Relaxed structures: Pb4GeSeTe4

Biaxial strain was applied to Pb4GeSeTe4 in the (0001) plane. Positive strain is tensile. Indices refer to the conventional cell of the ordered crystal (R3m). The atoms and the rest of the lattice relaxed, so that the only stress is the imposed one.

Pb4GeSeTe4 (R3m), -1.6% biaxial strain in the (0001) plane, relaxed in PBEsol (VASP):
{"group": "R3m", "cell": {"a": 4.348, "c": 55.613}, "sites": [["Ge", "3a", 0, 0, 0.0026], ["Pb", "3a", 0, 0, 0.2003], ["Pb", "3a", 0, 0, 0.3922], ["Pb", "3a", 0, 0, 0.6043], ["Pb", "3a", 0, 0, 0.7963], ["Se", "3a", 0, 0, 0.6963], ["Te", "3a", 0, 0, 0.096], ["Te", "3a", 0, 0, 0.3085], ["Te", "3a", 0, 0, 0.4999], ["Te", "3a", 0, 0, 0.9039]]}

Pb4GeSeTe4 (R3m), -0.8% biaxial strain in the (0001) plane, relaxed in PBEsol (VASP):
{"group": "R3m", "cell": {"a": 4.384, "c": 55.149}, "sites": [["Ge", "3a", 0, 0, 0.0026], ["Pb", "3a", 0, 0, 0.2003], ["Pb", "3a", 0, 0, 0.3922], ["Pb", "3a", 0, 0, 0.6043], ["Pb", "3a", 0, 0, 0.7963], ["Se", "3a", 0, 0, 0.6963], ["Te", "3a", 0, 0, 0.096], ["Te", "3a", 0, 0, 0.3084], ["Te", "3a", 0, 0, 0.4999], ["Te", "3a", 0, 0, 0.9038]]}

Pb4GeSeTe4 (R3m), +0.8% biaxial strain in the (0001) plane, relaxed in PBEsol (VASP):
{"group": "R3m", "cell": {"a": 4.455, "c": 54.224}, "sites": [["Ge", "3a", 0, 0, 0.9974], ["Pb", "3a", 0, 0, 0.2037], ["Pb", "3a", 0, 0, 0.3957], ["Pb", "3a", 0, 0, 0.6079], ["Pb", "3a", 0, 0, 0.7997], ["Se", "3a", 0, 0, 0.3036], ["Te", "3a", 0, 0, 0.0962], ["Te", "3a", 0, 0, 0.5001], ["Te", "3a", 0, 0, 0.6916], ["Te", "3a", 0, 0, 0.9041]]}

Pb4GeSeTe4 (R3m), +1.6% biaxial strain in the (0001) plane, relaxed in PBEsol (VASP):
{"group": "R3m", "cell": {"a": 4.49, "c": 53.761}, "sites": [["Ge", "3a", 0, 0, 0.0027], ["Pb", "3a", 0, 0, 0.2003], ["Pb", "3a", 0, 0, 0.3921], ["Pb", "3a", 0, 0, 0.6044], ["Pb", "3a", 0, 0, 0.7963], ["Se", "3a", 0, 0, 0.6964], ["Te", "3a", 0, 0, 0.0959], ["Te", "3a", 0, 0, 0.3084], ["Te", "3a", 0, 0, 0.4999], ["Te", "3a", 0, 0, 0.9038]]}

Pb4GeSeTe4 (R3m), +1.6% biaxial strain in the (0001) plane, other dimensions held, relaxed in PBEsol (VASP):
{"group": "R3m", "cell": {"a": 4.49, "c": 54.686}, "sites": [["Ge", "3a", 0, 0, 0.0022], ["Pb", "3a", 0, 0, 0.1999], ["Pb", "3a", 0, 0, 0.3919], ["Pb", "3a", 0, 0, 0.6038], ["Pb", "3a", 0, 0, 0.796], ["Se", "3a", 0, 0, 0.6969], ["Te", "3a", 0, 0, 0.0964], ["Te", "3a", 0, 0, 0.3086], ["Te", "3a", 0, 0, 0.5003], ["Te", "3a", 0, 0, 0.9041]]}
